Relaxed structures: RbInMo2O8

In RbInMo2O8, one O atom in 24 (1-fold site) was replaced by N, F or S. All runs used one cell of 36 atoms, in which the atoms and the lattice relaxed.

N substituting for O (1-fold site) in RbInMo2O8 (P-3m1), 1 in 24, spin-polarized, relaxed in r2SCAN:
{"group": "R3", "cell": {"a": 10.154, "c": 22.792}, "sites": [["In", "9b", 0.001, 0.6675, 0.8332], ["Mo", "3a", 0, 0, 0.2478], ["Mo", "3a", 0, 0, 0.5798], ["Mo", "3a", 0, 0, 0.9144], ["Mo", "9b", 0.0004, 0.3334, 0.4187], ["N", "3a", 0, 0, 0.6584], ["O", "3a", 0, 0, 0.3233], ["O", "3a", 0, 0, 0.9899], ["O", "9b", 0.0007, 0.5004, 0.4426], ["O", "9b", 0.0007, 0.4997, 0.7768], ["O", "9b", 0.0009, 0.8341, 0.89], ["O", "9b", 0.0012, 0.5006, 0.11], ["O", "9b", 0.0017, 0.3348, 0.0099], ["O", "9b", 0.1646, 0.6676, 0.2243], ["O", "9b", 0.1677, 0.1649, 0.2234], ["Rb", "9b", 0.0031, 0.6694, 0]]}

N substituting for O (1-fold site) in RbInMo2O8 (P-3m1), 1 in 24, spin-polarized, relaxed in PBEsol:
{"group": "R3", "cell": {"a": 10.148, "c": 22.849}, "sites": [["In", "9b", 0.0012, 0.6676, 0.8332], ["Mo", "3a", 0, 0, 0.2477], ["Mo", "3a", 0, 0, 0.5794], ["Mo", "3a", 0, 0, 0.9143], ["Mo", "9b", 0.0001, 0.3338, 0.0856], ["N", "3a", 0, 0, 0.6574], ["O", "3a", 0, 0, 0.323], ["O", "3a", 0, 0, 0.9896], ["O", "9b", 0.0006, 0.3321, 0.3436], ["O", "9b", 0.0007, 0.5006, 0.4425], ["O", "9b", 0.0008, 0.5002, 0.7765], ["O", "9b", 0.0009, 0.8338, 0.8902], ["O", "9b", 0.0013, 0.5008, 0.1101], ["O", "9b", 0.1642, 0.6679, 0.2243], ["O", "9b", 0.1679, 0.1653, 0.2235], ["Rb", "9b", 0.0018, 0.6679, 0]]}

F substituting for O (1-fold site) in RbInMo2O8 (P-3m1), 1 in 24, spin-polarized, relaxed in r2SCAN:
36
Lattice="2.9391 -4.9803 -7.5786 -5.8857 0.0686 -7.6257 2.942 5.1225 -7.6696" pbc="T T T"
In -0.014 0.174 -19.008
O -0.029 -1.579 -17.792
O -1.496 0.932 -17.675
O 1.489 0.921 -17.682
Rb 0.024 0.135 -15.223
F -2.908 -1.076 -15.074
O 2.925 -1.563 -14.98
O -0.059 3.407 -15.024
Mo 2.954 -1.54 -13.259
Mo -0.046 3.492 -13.306
Mo -2.943 -1.541 -13.207
O -1.379 -0.782 -12.788
O -1.51 4.362 -12.786
O 1.504 -0.677 -12.704
O 4.423 -0.677 -12.741
O -0.024 1.836 -12.66
O -2.952 -3.145 -12.455
In -0.011 0.092 -11.419
O 2.926 3.393 -10.29
O -0.021 -1.646 -10.169
O -4.42 0.861 -10.165
O 1.481 -4.154 -10.097
O -1.497 0.878 -10.103
O 1.449 0.882 -10.083
Mo -2.977 1.734 -9.604
Mo 2.919 1.761 -9.592
Mo 0.016 -3.307 -9.545
O -3.032 1.786 -7.884
O 2.895 1.936 -7.882
O 0.086 -3.226 -7.827
Rb 2.932 4.992 -7.684
Rb -0.043 0.079 -7.629
O 1.361 -0.861 -5.221
O -1.534 -0.735 -5.145
O 0.019 1.762 -5.093
In -0.014 0.014 -3.86

F substituting for O (1-fold site) in RbInMo2O8 (P-3m1), 1 in 24, spin-polarized, relaxed in PBEsol:
36
Lattice="2.9349 -4.9816 -7.6189 -5.8902 0.0624 -7.6673 2.9359 5.1082 -7.7009" pbc="T T T"
In -0.025 0.155 -19.1
O -0.03 -1.607 -17.9
O 1.474 0.889 -17.759
O -1.506 0.889 -17.75
Rb 0.023 0.126 -15.297
F -2.906 -1.086 -15.125
O -0.072 3.373 -15.076
O 2.92 -1.563 -15.038
Mo -0.058 3.486 -13.358
Mo -2.95 -1.539 -13.263
Mo 2.945 -1.533 -13.316
O -1.388 -0.778 -12.853
O -1.523 4.373 -12.86
O 1.493 -0.664 -12.772
O 4.42 -0.671 -12.807
O -0.044 1.839 -12.691
O -2.966 -3.113 -12.462
In -0.021 0.082 -11.469
O 2.925 3.361 -10.372
O -0.017 -1.668 -10.238
O -4.431 0.839 -10.222
O 1.477 -4.184 -10.148
O -1.501 0.846 -10.134
O 1.439 0.856 -10.126
Mo -2.985 1.712 -9.661
Mo 2.913 1.739 -9.653
Mo 0.013 -3.326 -9.604
O 0.079 -3.232 -7.885
O -3.049 1.777 -7.941
O 2.883 1.943 -7.944
Rb -0.046 0.073 -7.67
Rb 2.923 4.925 -7.733
O 1.356 -0.847 -5.261
O -1.533 -0.725 -5.184
O 0.01 1.77 -5.109
In -0.016 0.014 -3.886

S substituting for O (1-fold site) in RbInMo2O8 (P-3m1), 1 in 24, relaxed in r2SCAN:
{"group": "R3", "cell": {"a": 10.16, "c": 22.876}, "sites": [["In", "9b", 0.0003, 0.6682, 0.4991], ["Mo", "3a", 0, 0, 0.2471], ["Mo", "3a", 0, 0, 0.5801], ["Mo", "3a", 0, 0, 0.9129], ["Mo", "9b", 0.0006, 0.3337, 0.752], ["O", "3a", 0, 0, 0.6552], ["O", "3a", 0, 0, 0.988], ["O", "9b", 0.0011, 0.5013, 0.7753], ["O", "9b", 0.0023, 0.8361, 0.2227], ["O", "9b", 0.0117, 0.3342, 0.677], ["O", "9b", 0.1643, 0.3334, 0.779], ["O", "9b", 0.1664, 0.8328, 0.4417], ["O", "9b", 0.1668, 0.1659, 0.5559], ["O", "9b", 0.1681, 0.6696, 0.5557], ["Rb", "9b", 0.0126, 0.6782, 0.6663], ["S", "3a", 0, 0, 0.3424]]}

S substituting for O (1-fold site) in RbInMo2O8 (P-3m1), 1 in 24, relaxed in PBEsol:
{"group": "R3", "cell": {"a": 10.147, "c": 22.916}, "sites": [["In", "9b", 0.0003, 0.6682, 0.8325], ["Mo", "3a", 0, 0, 0.2461], ["Mo", "3a", 0, 0, 0.5804], ["Mo", "3a", 0, 0, 0.9134], ["Mo", "9b", 0.0004, 0.3337, 0.0854], ["O", "3a", 0, 0, 0.3212], ["O", "3a", 0, 0, 0.9884], ["O", "9b", 0, 0.5009, 0.4415], ["O", "9b", 0.0001, 0.4979, 0.7789], ["O", "9b", 0.0011, 0.5017, 0.1085], ["O", "9b", 0.0021, 0.8355, 0.5562], ["O", "9b", 0.0115, 0.3343, 0.0105], ["O", "9b", 0.167, 0.6676, 0.5561], ["O", "9b", 0.1677, 0.6696, 0.8891], ["Rb", "9b", 0.0122, 0.6776, 0.9997], ["S", "3a", 0, 0, 0.6754]]}
